Tetragonal GdAgMnO4 from first principles

The starting structure is that of NaPrTiO4 (P4/nmm), with Pr replaced by Gd, Ti replaced by Mn, and Na replaced by Ag.

VASP relaxed the atoms and the lattice in PBE+U, with PBE PAW potentials (O, Mn_pv, Ag, Gd), a 520 eV cutoff, Gaussian smearing of 0.05 eV, U = 3.9 eV on Mn d, U = 6 eV on Gd f and 6×6×2 k-points along the computed cell's own vectors. The spins are collinear and spin–orbit coupling is left out, so no moment has an orbital part. An atom's moment is the part within a sphere round it, so the atoms' moments needn't add up to the cell's. In a test, such moments on V to Ni lay typically 0.2 to 0.4 μB from measured ordered moments. In a test, a search of spin orders like the one below ended with antiparallel spins for three in four known antiferromagnets, and with parallel ones for seven in eight ferromagnets.

Computing times, on virtual CPUs of a shared server
Method | k-points | Work | Runs | Total CPU time
PBE+U (VASP) | 6×6×2 | 1 cell of 14 atoms, relaxed | 6 | 11 h
A total includes any relaxation, mostly from another method's geometry, and further runs for band edges, spin states, other properties or references, whose cells and meshes can differ.

A machine-learned potential finds that the relaxed structure, once disturbed, distorts and gains about 15 meV per atom or more. The PBE+U formation energy is against the pure elements, each relaxed by the same method but with no U on Mn. It includes the fitted corrections of Wang et al. (2021) that the Materials Project uses: −0.687 eV for each O and −1.668 eV for each Mn. In a test on known compounds, such values lay typically 0.05 eV per atom from measured enthalpies, and over 0.18 in one case of ten. It doesn't show whether the crystal is stable against other compounds.

Property | Method and value
Net spin moment of the 14-atom cell | PBE+U gives 20.00 μB
Formation energy | PBE+U gives −2.142 eV/atom
Volume | PBE+U gives 12.66 Å³ per atom

In PBE+U the state given has parallel spins, and no gap or one of under 0.1 eV. Its spins started with sizes of 5 μB on Mn and 7 μB on Gd. The crystal was first relaxed from a start with parallel spins, and two other patterns of signs were then tried at that geometry. The first state is the one given. The nearest other had antiparallel spins that cancel, and lay 16 meV per atom of Gd or Mn above it. An order that wasn't tried may lie lower. The relaxation kept the symmetry of the atoms and their starting spins. Any distortions of under 0.02 Å were then averaged out.

The crystal is tetragonal, P4/nmm (No. 129, origin choice 1), with a = 3.701 Å, c = 12.934 Å. These and the sites are of the conventional cell, and the computed one has 14 atoms.

Element | Site | Position | Spin moment in PBE+U (μB)
O | 4f | 0, 0, 0.2247 | −0.06
O | 2c | 1/2, 0, 0.0704 | −0.06
O | 2c | 1/2, 0, 0.3959 | −0.10
Mn | 2c | 1/2, 0, 0.2551 | 3.20
Ag | 2c | 0, 1/2, 0.4236 | −0.05
Gd | 2c | 0, 1/2, 0.1070 | 6.85